Relaxed structures: PtCu3

In PtCu3, one Pt atom in 8 was replaced by Sc, Zr or Re. All runs used one cell of 32 atoms, in which the atoms and the lattice relaxed.

Sc substituting for Pt in PtCu3 (Pm-3m), 1 in 8, relaxed in r2SCAN:
{"group": "Pm-3m", "cell": {"a": 7.395}, "sites": [["Cu", "12i", 0, 0.2531, 0.2531], ["Cu", "12j", 0.2509, 0.2509, 0.5], ["Pt", "1b", 0.5, 0.5, 0.5], ["Pt", "3c", 0, 0.5, 0.5], ["Pt", "3d", 0, 0, 0.5], ["Sc", "1a", 0, 0, 0]]}

Sc substituting for Pt in PtCu3 (Pm-3m), 1 in 8, relaxed in PBEsol:
{"group": "Pm-3m", "cell": {"a": 7.36}, "sites": [["Cu", "12i", 0, 0.2528, 0.2528], ["Cu", "12j", 0.2508, 0.2508, 0.5], ["Pt", "1b", 0.5, 0.5, 0.5], ["Pt", "3c", 0, 0.5, 0.5], ["Pt", "3d", 0, 0, 0.5], ["Sc", "1a", 0, 0, 0]]}

Sc substituting for Pt in PtCu3 (Pm-3m), 1 in 8, relaxed in HSE06:
{"group": "Pm-3m", "cell": {"a": 7.458}, "sites": [["Cu", "12i", 0, 0.2538, 0.2538], ["Cu", "12j", 0.251, 0.251, 0.5], ["Pt", "1b", 0.5, 0.5, 0.5], ["Pt", "3c", 0, 0.5, 0.5], ["Pt", "3d", 0, 0, 0.5], ["Sc", "1a", 0, 0, 0]]}

Zr substituting for Pt in PtCu3 (Pm-3m), 1 in 8, relaxed in r2SCAN:
{"group": "Pm-3m", "cell": {"a": 7.407}, "sites": [["Cu", "12i", 0, 0.2541, 0.2541], ["Cu", "12j", 0.2513, 0.2513, 0.5], ["Pt", "1b", 0.5, 0.5, 0.5], ["Pt", "3c", 0, 0.5, 0.5], ["Pt", "3d", 0, 0, 0.5], ["Zr", "1a", 0, 0, 0]]}

Zr substituting for Pt in PtCu3 (Pm-3m), 1 in 8, relaxed in PBEsol:
{"group": "Pm-3m", "cell": {"a": 7.372}, "sites": [["Cu", "12i", 0, 0.2539, 0.2539], ["Cu", "12j", 0.2512, 0.2512, 0.5], ["Pt", "1b", 0.5, 0.5, 0.5], ["Pt", "3c", 0, 0.5, 0.5], ["Pt", "3d", 0, 0, 0.5], ["Zr", "1a", 0, 0, 0]]}

Zr substituting for Pt in PtCu3 (Pm-3m), 1 in 8, relaxed in HSE06:
{"group": "Pm-3m", "cell": {"a": 7.465}, "sites": [["Cu", "12i", 0, 0.2543, 0.2543], ["Cu", "12j", 0.2513, 0.2513, 0.5], ["Pt", "1b", 0.5, 0.5, 0.5], ["Pt", "3c", 0, 0.5, 0.5], ["Pt", "3d", 0, 0, 0.5], ["Zr", "1a", 0, 0, 0]]}

Re substituting for Pt in PtCu3 (Pm-3m), 1 in 8, relaxed in r2SCAN:
{"group": "Pm-3m", "cell": {"a": 7.363}, "sites": [["Cu", "12i", 0, 0.2484, 0.2484], ["Cu", "12j", 0.2507, 0.2507, 0.5], ["Pt", "1b", 0.5, 0.5, 0.5], ["Pt", "3c", 0, 0.5, 0.5], ["Pt", "3d", 0, 0, 0.5], ["Re", "1a", 0, 0, 0]]}

Re substituting for Pt in PtCu3 (Pm-3m), 1 in 8, relaxed in PBEsol:
{"group": "Pm-3m", "cell": {"a": 7.33}, "sites": [["Cu", "12i", 0, 0.2486, 0.2486], ["Cu", "12j", 0.2506, 0.2506, 0.5], ["Pt", "1b", 0.5, 0.5, 0.5], ["Pt", "3c", 0, 0.5, 0.5], ["Pt", "3d", 0, 0, 0.5], ["Re", "1a", 0, 0, 0]]}

Re substituting for Pt in PtCu3 (Pm-3m), 1 in 8, relaxed in HSE06:
{"group": "Pm-3m", "cell": {"a": 7.418}, "sites": [["Cu", "12i", 0, 0.2482, 0.2482], ["Cu", "12j", 0.2506, 0.2506, 0.5], ["Pt", "1b", 0.5, 0.5, 0.5], ["Pt", "3c", 0, 0.5, 0.5], ["Pt", "3d", 0, 0, 0.5], ["Re", "1a", 0, 0, 0]]}
